Sr2TaTiNi2As4 (C222)

This crystal was modelled from SrVNiAs2 (I-4m2) by replacing V by Ta, then replacing 50% of the Ta by Ti in an ordered pattern.

Method
The geometry is from r2SCAN (our DFT code, 500 eV cutoff) under symmetry constraints. Values from PBEsol (our DFT code) and the machine-learned potential MACE-MPA-0 follow a separate relaxation.

Computing times, on virtual CPUs of a shared AMD EPYC server
Method | k-points | One run
r2SCAN (our DFT code) | 6×7×7 | 4 min on 1 CPU
PBEsol (our DFT code) | 6×7×7 | 2.1 min on 1 CPU
SCAN+rVV10 (VASP) | 6×7×7 | not given
r2SCAN+rVV10 (our DFT code) | 6×7×7 | 2.9 min on 1 CPU
MACE-MPA-0 | n/a | under 1 s on 1 CPU
PBEsol+DMFT (w2dynamics) | 6×6×6 | not given
One run is the wall time to compute the 10-atom cell from scratch, at fixed geometry with those k-points, plus any analysis of its bands, orbitals and charges, which differs between methods. DMFT's k-points and times are for primitive cells, which can have fewer atoms, and one run covers its bands and all the iterations of its loop.

The properties listed below are for a state with no moment on Ni. The density of states is a broadened average over interpolated bands, and can be 20% or more from the value at the Fermi level itself.

Properties
Property | Method and value
Formation energy (eV/atom) | r2SCAN gives −0.877, PBEsol gives −0.778, MACE-MPA-0 gives −0.764
Volume per atom (Å³) | r2SCAN gives 20.52, PBEsol gives 19.79, MACE-MPA-0 gives 20.95
Bulk modulus (GPa) | r2SCAN gives 74, PBEsol gives 76
Density of states within 0.4 eV of E_F (states/eV per atom) | r2SCAN gives 0.58, PBEsol gives 0.64

It has no band gap in r2SCAN. Dynamical mean-field theory (PBEsol+DMFT in w2dynamics; U = 8.5 eV and J = 0.93 eV on Ni d; U = 3.7 eV and J = 0.57 eV on Ti d; a static U of 2 eV on As p) describes the paramagnet at 600 K. Such results depend on U and J, and some true Mott insulators stay metals. The paramagnet is a Fermi liquid. It has a mass enhancement of 1.2 and no large unscreened d moment.

Stability
At 0 K, PBEsol finds no imaginary vibration at the zone centre, though MACE-MPA-0 finds it unstable, with imaginary vibration at the zone centre (down to 25i cm⁻¹). Its r2SCAN energy of mixing from SrTaNiAs2 and SrTiNiAs2 in the I-4m2 structure is −4 meV/atom.

Structure
data_Sr2TaTiNi2As4
_symmetry_space_group_name_H-M 'C222'
_symmetry_Int_Tables_number 21
_cell_length_a 5.605
_cell_length_b 13.073
_cell_length_c 5.601
_cell_angle_alpha 90
_cell_angle_beta 90
_cell_angle_gamma 90
loop_
_atom_site_label
_atom_site_fract_x
_atom_site_fract_y
_atom_site_fract_z
Ti1 0 0.5 0.5
Ta1 0 0 0
Ni1 0 0 0.5
Ni2 0 0.5 0
As1 0.2516 0.1145 0.2511
Sr1 0.25 0.75 0.2492